Tetragonal Pt2Zn5Au from first principles

This crystal was derived from NiAu3 (P4/mmm) by replacing Ni by Pt, then replacing 83.3% of the Au by Zn in an ordered pattern.

r2SCAN: meta-GGA DFT, gave the structure
PBEsol: plane-wave DFT, relaxed for itself
PET-OMAD-S: machine-learned potential, relaxed for itself

Computing times, on virtual CPUs of a shared Intel Xeon server
Method | k-points | One run
r2SCAN | 10×10×10 | 4.6 min on 1 CPU
PBEsol | 10×10×10 | 3.9 min on 1 CPU
r2SCAN+rVV10+SOC | 10×10×10 | 4.8 min on 2 CPUs
PET-OMAD-S | n/a | under 1 s on 1 CPU
One run is the wall time to compute the 8-atom cell from scratch, at fixed geometry with those k-points, plus any analysis of its bands, orbitals and charges, which differs between methods.

The density of states is a broadened average over interpolated bands, and can be 20% or more from the value at the Fermi level itself.

The crystal is tetragonal (I4/mmm). Its primitive cell in POSCAR format:
Pt2Zn5Au
1.0
2.8463 -2.8463 0
2.8463 2.8463 0
-2.8463 0 7.2265
Pt Au Zn
2 1 5
Direct
0.997 0.997 0.994
0.503 0.503 0.006
0.25 0.25 0.5
0.75 0.75 0.5
0.1194 0.6194 0.2388
0.6194 0.1194 0.2388
0.3806 0.8806 0.7612
0.8806 0.3806 0.7612

At 0 K, r2SCAN finds no imaginary vibration at the zone centre. Its r2SCAN energy of mixing from PtAu3 and PtZn3 in the P4/mmm structure is −145 meV/atom.

Formation energy (eV/atom): r2SCAN gives −0.370, PBEsol gives −0.343, PET-OMAD-S gives −0.360
Volume per atom (Å³): r2SCAN gives 14.64, PBEsol gives 14.40, PET-OMAD-S gives 14.36
Bulk modulus (GPa): PBEsol gives 147, PET-OMAD-S gives 134
Density of states within 0.4 eV of E_F (states/eV per atom): r2SCAN gives 0.26, PBEsol gives 0.27
Shear modulus (GPa): PBEsol gives 40, PET-OMAD-S gives 42
Debye temperature from elasticity (K): PBEsol gives 240, PET-OMAD-S gives 245

It has no band gap in r2SCAN, and the states at the Fermi level are mainly Zn p, Pt d and Zn s.